Tetragonal Nb3VAu4 from first principles

Nb3VAu4 was built from NbRh (P4/mmm) by replacing Rh by Au, then replacing 25% of the Nb by V in an ordered pattern.

Method
The geometry is from r2SCAN (our DFT code, 500 eV cutoff) under symmetry constraints. Single-point runs followed with PBEsol+SOC (VASP). Values from the hybrid HSE06 (our DFT code) and PBEsol (our DFT code) follow a separate relaxation.

Computing times, on virtual CPUs of a shared AMD EPYC server
Method | k-points | One run
r2SCAN (our DFT code) | 9×9×9 | 2.8 min on 1 CPU
PBEsol (our DFT code) | 9×9×9 | 78 s on 1 CPU
PBEsol+SOC (VASP) | 9×9×9 | not given
HSE06 (our DFT code) | 7×7×7 | 72 s on 16 CPUs
One run is the wall time to compute the 8-atom cell from scratch, at fixed geometry with those k-points, plus any analysis of its bands, orbitals and charges, which differs between methods.

r2SCAN tends to overstate a metal's moments. HSE06 tends to make a metal's bands too wide and its moments too large, so a GGA is often nearer to measurement. The density of states is a broadened average over interpolated bands, and can be 20% or more from the value at the Fermi level itself. The spins were started parallel, and another order may lie lower.

Structure
{"space_group": "I4/mmm (No. 139)", "abc_angstrom": [5.72, 5.72, 8.335], "angles": [90, 90, 90], "sites": [["V", "2a", 0, 0, 0], ["Nb", "4c", 0, 0.5, 0], ["Nb", "2b", 0, 0, 0.5], ["Au", "8f", 0.25, 0.25, 0.25]]}

Properties
Property | r2SCAN | HSE06 | PBEsol | PBEsol+SOC
Formation energy (eV/atom) | −0.105 | −0.114 | −0.095 | n/a
Spin moment per atom (μB) | 0.14 | 0.11 | 0.10 | 0.12
Volume per atom (Å³) | 17.04 | 17.09 | 16.49 | n/a
Bulk modulus (GPa) | n/a | 167 | 192 | n/a
Density of states within 0.4 eV of E_F (states/eV per atom) | 0.76 | 0.57 | 0.93 | 0.94
Shear modulus (GPa) | n/a | n/a | 66 | n/a
Debye temperature from elasticity (K) | n/a | n/a | 285 | n/a

It has no band gap in r2SCAN. It has none in HSE06 either.

Stability
At 0 K, r2SCAN finds no imaginary vibration at the zone centre. Its r2SCAN energy of mixing from NbAu and VAu in the P4/mmm structure is −17 meV/atom.